Relaxed structures: SrGa2Te4

In SrGa2Te4, one Sr atom in 4 was replaced by Ag or Ba. All runs used one cell of 28 atoms, in which the atoms and the lattice relaxed.

SrGa2Te4 (Cccm), relaxed in revPBE0:
{"group": "Cccm", "cell": {"a": 6.816, "b": 11.906, "c": 11.955}, "sites": [["Ga", "8l", 0.0014, 0.2602, 0], ["Sr", "4a", 0, 0, 0.25], ["Te", "8k", 0.25, 0.25, 0.1698], ["Te", "8l", 0.2327, 0.0808, 0.5]]}

Ag substituting for Sr in SrGa2Te4 (Cccm), 1 in 4, relaxed in r2SCAN:
{"group": "C2", "cell": {"a": 26.089, "b": 6.811, "c": 11.662, "beta": 116.31}, "sites": [["Ag", "2a", 0, 0.3595, 0], ["Ga", "4c", 0.1207, 0.1138, 0.3855], ["Ga", "4c", 0.1225, 0.6214, 0.3725], ["Ga", "4c", 0.1243, 0.1121, 0.8797], ["Ga", "4c", 0.1276, 0.618, 0.8963], ["Sr", "2b", 0, 0.6329, 0.5], ["Sr", "4c", 0.2496, 0.1086, 0.2479], ["Te", "4c", 0.0363, 0.8649, 0.2889], ["Te", "4c", 0.0391, 0.3711, 0.8057], ["Te", "4c", 0.1194, 0.3562, 0.2035], ["Te", "4c", 0.1238, 0.378, 0.5534], ["Te", "4c", 0.1243, 0.8762, 0.0571], ["Te", "4c", 0.125, 0.8536, 0.7118], ["Te", "4c", 0.2098, 0.8709, 0.4648], ["Te", "4c", 0.2114, 0.3606, 0.9645]]}

Ag substituting for Sr in SrGa2Te4 (Cccm), 1 in 4, relaxed in PBEsol:
{"group": "C2", "cell": {"a": 25.484, "b": 6.708, "c": 11.385, "beta": 116.31}, "sites": [["Ag", "2a", 0, 0.3595, 0], ["Ga", "4c", 0.1207, 0.113, 0.3851], ["Ga", "4c", 0.1224, 0.6209, 0.3731], ["Ga", "4c", 0.1247, 0.1128, 0.8784], ["Ga", "4c", 0.1275, 0.6189, 0.8942], ["Sr", "2b", 0, 0.6341, 0.5], ["Sr", "4c", 0.2485, 0.107, 0.2473], ["Te", "4c", 0.0334, 0.8647, 0.2818], ["Te", "4c", 0.0362, 0.3708, 0.7997], ["Te", "4c", 0.1193, 0.3566, 0.1973], ["Te", "4c", 0.1217, 0.8767, 0.0587], ["Te", "4c", 0.1239, 0.376, 0.5596], ["Te", "4c", 0.1259, 0.8555, 0.705], ["Te", "4c", 0.2127, 0.8701, 0.4679], ["Te", "4c", 0.2145, 0.3618, 0.9674]]}

Ag substituting for Sr in SrGa2Te4 (Cccm), 1 in 4, relaxed in HSE06:
{"group": "C2", "cell": {"a": 26.053, "b": 6.805, "c": 11.653, "beta": 116.37}, "sites": [["Ag", "2a", 0, 0.3592, 0], ["Ga", "4c", 0.1207, 0.1138, 0.3869], ["Ga", "4c", 0.1227, 0.6216, 0.3724], ["Ga", "4c", 0.1242, 0.112, 0.8795], ["Ga", "4c", 0.1279, 0.6179, 0.8978], ["Sr", "2b", 0, 0.6326, 0.5], ["Sr", "4c", 0.2499, 0.1084, 0.248], ["Te", "4c", 0.0363, 0.8645, 0.2898], ["Te", "4c", 0.0391, 0.3716, 0.806], ["Te", "4c", 0.1197, 0.3548, 0.2045], ["Te", "4c", 0.1239, 0.3797, 0.5539], ["Te", "4c", 0.1248, 0.8521, 0.7121], ["Te", "4c", 0.1248, 0.8774, 0.0582], ["Te", "4c", 0.2099, 0.8715, 0.4653], ["Te", "4c", 0.2116, 0.36, 0.9647]]}

Ba substituting for Sr in SrGa2Te4 (Cccm), 1 in 4, relaxed in r2SCAN:
{"group": "I222", "cell": {"a": 6.779, "b": 11.882, "c": 23.877}, "sites": [["Ba", "2c", 0, 0, 0.5], ["Ga", "8k", 0.0008, 0.2598, 0.3742], ["Ga", "8k", 0.0016, 0.2569, 0.8736], ["Sr", "2a", 0, 0, 0], ["Sr", "4i", 0, 0, 0.2491], ["Te", "8k", 0.2356, 0.0787, 0.1252], ["Te", "8k", 0.2375, 0.0813, 0.6277], ["Te", "8k", 0.248, 0.2458, 0.9592], ["Te", "8k", 0.2484, 0.2507, 0.2889]]}

Ba substituting for Sr in SrGa2Te4 (Cccm), 1 in 4, relaxed in PBEsol:
{"group": "I222", "cell": {"a": 6.675, "b": 11.623, "c": 23.37}, "sites": [["Ba", "2c", 0, 0, 0.5], ["Ga", "8k", 0.0007, 0.2589, 0.3744], ["Ga", "8k", 0.0018, 0.2569, 0.8736], ["Sr", "2a", 0, 0, 0], ["Sr", "4i", 0, 0, 0.2489], ["Te", "8k", 0.2364, 0.0737, 0.125], ["Te", "8k", 0.2386, 0.0755, 0.6278], ["Te", "8k", 0.2477, 0.246, 0.9619], ["Te", "8k", 0.2478, 0.2507, 0.2863]]}

Ba substituting for Sr in SrGa2Te4 (Cccm), 1 in 4, relaxed in revPBE0:
{"group": "I222", "cell": {"a": 6.821, "b": 12.002, "c": 24.118}, "sites": [["Ba", "2c", 0, 0, 0.5], ["Ga", "8k", 0.0013, 0.2613, 0.3741], ["Ga", "8k", 0.0014, 0.2579, 0.8735], ["Sr", "2a", 0, 0, 0], ["Sr", "4i", 0, 0, 0.2492], ["Te", "8k", 0.2332, 0.0805, 0.1253], ["Te", "8k", 0.2342, 0.0837, 0.6276], ["Te", "8k", 0.2479, 0.2459, 0.9581], ["Te", "8k", 0.2489, 0.2508, 0.2898]]}

Ba substituting for Sr in SrGa2Te4 (Cccm), 1 in 4, relaxed in HSE06:
{"group": "I222", "cell": {"a": 6.773, "b": 11.86, "c": 23.846}, "sites": [["Ba", "2c", 0, 0, 0.5], ["Ga", "8k", 0.0011, 0.2609, 0.3742], ["Ga", "8k", 0.0016, 0.2578, 0.8735], ["Sr", "2a", 0, 0, 0], ["Sr", "4i", 0, 0, 0.2491], ["Te", "8k", 0.2339, 0.0786, 0.1252], ["Te", "8k", 0.2353, 0.0814, 0.6277], ["Te", "8k", 0.2479, 0.2459, 0.9591], ["Te", "8k", 0.2486, 0.2508, 0.2888]]}
